Computed properties of Li4NiPtSe4 (Cm)

Li4NiPtSe4 was built from Na2PtSe2 (Cmc21) by replacing 50% of the Pt by Ni in an ordered pattern, then replacing Na by Li.

We optimised the atoms and lattice with plane-wave PBEsol in VASP, keeping the symmetry. We then ran G0W0@r2SCAN (VASP) and r2SCAN (GPAW) on the result. For comparison we relaxed it with the machine-learned potential SevenNet-l3i5.

Computing times, on virtual CPUs of a shared Intel Xeon server
Method | k-points | One run
PBEsol (VASP) | 9×9×3 | not given
r2SCAN (GPAW) | 9×9×3 | 8.2 min on 8 CPUs
HSE06 (VASP) | 5×5×2 | not given
G0W0@r2SCAN (VASP) | 4×4×1 | not given
evGW0@PBEsol (VASP) | 4×4×1 | not given
SevenNet-l3i5 | n/a | under 1 s on 1 CPU
One run is the wall time to compute the 10-atom cell from scratch, at fixed geometry with those k-points, plus any analysis of its bands, orbitals and charges, which differs between methods.

The G0W0@r2SCAN gap is rough, as its basis and k-mesh aren't fully converged. The properties listed below are for a state with no moment on Ni. Spin-orbit coupling is left out of the properties listed below, though the crystal holds Pt.

The crystal is monoclinic, Cm (No. 8), with a = 9.233 Å, b = 3.569 Å, c = 10.694 Å, β = 90.3°. Its sites are Li 2a (0.060, 0, 0.9876), 2a (0.948, 0, 0.4947), 2a (0.338, 0, 0.2564), 2a (0.654, 0, 0.7553); Se 2a (0.056, 0, 0.2426), 2a (0.938, 0, 0.7538), 2a (0.236, 0, 0.5185), 2a (0.771, 0, 0.9980); Ni 2a (0.354, 0, 0.8756); Pt 2a (0.646, 0, 0.3809).

Property | Method and value
Band gap (eV) | PBEsol gives 0.23, G0W0@r2SCAN gives 1.27, r2SCAN gives 0.58
Formation energy (eV/atom) | PBEsol gives −0.803, SevenNet-l3i5 gives −0.811
Volume per atom (Å³) | PBEsol gives 17.62, SevenNet-l3i5 gives 18.02
Bulk modulus (GPa) | SevenNet-l3i5 gives 37

The self-consistent evGW0@PBEsol in the program VASP gives a band gap of 1.17 eV.

At 0 K, SevenNet-l3i5 finds no imaginary vibration in a supercell of 40 atoms.